BaSrIn2I6 (R3)

This crystal was modelled from BaSrTl2I6 (R3) by replacing Tl by In.

The geometry is from r2SCAN (VASP, 520 eV cutoff) under symmetry constraints. Single-point runs followed with the hybrid HSE06 (VASP). Values from PBEsol (VASP) follow a separate relaxation.

Computing times, on virtual CPUs of a shared Intel Xeon server
Method | k-points | One run
r2SCAN (VASP) | 3×3×3 | not given
r2SCAN (GPAW) | 3×3×3 | 12 min on 2 CPUs
PBEsol (VASP) | 3×3×3 | not given
MS2 (GPAW) | 3×3×3 | 25 min on 4 CPUs
HSE06 (VASP) | 2×2×2 | not given
One run is the wall time to compute the 10-atom cell from scratch, at fixed geometry with those k-points, plus any analysis of its bands, orbitals and charges, which differs between methods.

Spin-orbit coupling is left out of the properties listed below, though the crystal holds I. The formation energy's elemental references include the I2 molecule.

The crystal is trigonal (R3). Its primitive cell in POSCAR format:
BaSrIn2I6
1.0
-7.5146 4.3756 2.5263
-7.5146 0 -5.0525
-7.5146 -4.3756 2.5263
Sr I Ba In
1 6 1 2
Direct
0.303 0.303 0.303
0.5806 0.9299 0.1862
0.9299 0.1862 0.5806
0.1862 0.5806 0.9299
0.4081 0.1028 0.6828
0.1028 0.6828 0.4081
0.6828 0.4081 0.1028
0.7996 0.7996 0.7996
0.9997 0.9997 0.9997
0.5029 0.5029 0.5029

Ba has 6 I at 3.43 to 3.48 Å; Sr has 6 I at 3.28 to 3.32 Å; In has 6 I at 3.47 to 3.55 Å.

Property | r2SCAN | HSE06 | PBEsol
Band gap (eV) | 3.15 | 3.50 | 2.55
Formation energy (eV/atom) | −1.525 | n/a | −1.354
Volume per atom (Å³) | 49.84 | n/a | 46.96
Bulk modulus (GPa) | 13 | n/a | 14
Harmonic-mean hole mass (m_e) | 0.84 | n/a | 0.73
Mean electronic permittivity | n/a | n/a | 4.44

In r2SCAN the gap is indirect; the valence edge is mainly I p and In s.

At 0 K, PBEsol finds a vibration that is very soft or unstable.